Relaxed structures: Cd5HgSTe5

In Cd5HgSTe5, one Te atom in 15 (site 5 of 5) was replaced by P or Sb. All runs used one cell of 36 atoms, in which the atoms and the lattice relaxed.

Cd5HgSTe5 (P3m1), relaxed in PBE (VASP):
{"group": "P3m1", "cell": {"a": 4.607, "c": 22.661}, "sites": [["Cd", "1a", 0, 0, 0.1686], ["Cd", "1a", 0, 0, 0.8255], ["Cd", "1b", "1/3", "2/3", 0.3404], ["Cd", "1b", "1/3", "2/3", 0.6541], ["Cd", "1b", "1/3", "2/3", 0.997], ["Hg", "1a", 0, 0, 0.5122], ["S", "1b", "1/3", "2/3", 0.541], ["Te", "1a", 0, 0, 0.0422], ["Te", "1a", 0, 0, 0.3846], ["Te", "1a", 0, 0, 0.6998], ["Te", "1b", "1/3", "2/3", 0.2136], ["Te", "1b", "1/3", "2/3", 0.8709]]}

P substituting for Te (site 5 of 5) in Cd5HgSTe5 (P3m1), 1 in 15, relaxed in PBE (VASP):
{"group": "P31m", "cell": {"a": 7.908, "c": 22.585}, "sites": [["Cd", "1a", 0, 0, 0.1734], ["Cd", "1a", 0, 0, 0.8464], ["Cd", "2b", "1/3", "2/3", 0.1705], ["Cd", "2b", "1/3", "2/3", 0.8339], ["Cd", "3c", 0, 0.6651, 0.3457], ["Cd", "3c", 0, 0.6678, 0.6631], ["Cd", "3c", 0, 0.6987, 0.9955], ["Hg", "1a", 0, 0, 0.489], ["Hg", "2b", "1/3", "2/3", 0.49], ["P", "1a", 0, 0, 0.958], ["S", "3c", 0, 0.666, 0.4591], ["Te", "1a", 0, 0, 0.2995], ["Te", "1a", 0, 0, 0.6159], ["Te", "2b", "1/3", "2/3", 0.2975], ["Te", "2b", "1/3", "2/3", 0.6171], ["Te", "2b", "1/3", "2/3", 0.9595], ["Te", "3c", 0, 0.6688, 0.1248], ["Te", "3c", 0, 0.6732, 0.7888]]}

Sb substituting for Te (site 5 of 5) in Cd5HgSTe5 (P3m1), 1 in 15, spin-polarized, relaxed in PBE (VASP):
{"group": "P31m", "cell": {"a": 7.963, "c": 22.7}, "sites": [["Cd", "1a", 0, 0, 0.1743], ["Cd", "1a", 0, 0, 0.8339], ["Cd", "2b", "1/3", "2/3", 0.1752], ["Cd", "2b", "1/3", "2/3", 0.8309], ["Cd", "3c", 0, 0.6659, 0.6596], ["Cd", "3c", 0, 0.6672, 0.346], ["Cd", "3c", 0, 0.6744, 0.003], ["Hg", "1a", 0, 0, 0.4888], ["Hg", "2b", "1/3", "2/3", 0.4882], ["S", "3c", 0, 0.6669, 0.4591], ["Sb", "1a", 0, 0, 0.9563], ["Te", "1a", 0, 0, 0.2999], ["Te", "1a", 0, 0, 0.6155], ["Te", "2b", "1/3", "2/3", 0.3006], ["Te", "2b", "1/3", "2/3", 0.6149], ["Te", "2b", "1/3", "2/3", 0.9576], ["Te", "3c", 0, 0.6654, 0.1291], ["Te", "3c", 0, 0.6674, 0.7855]]}
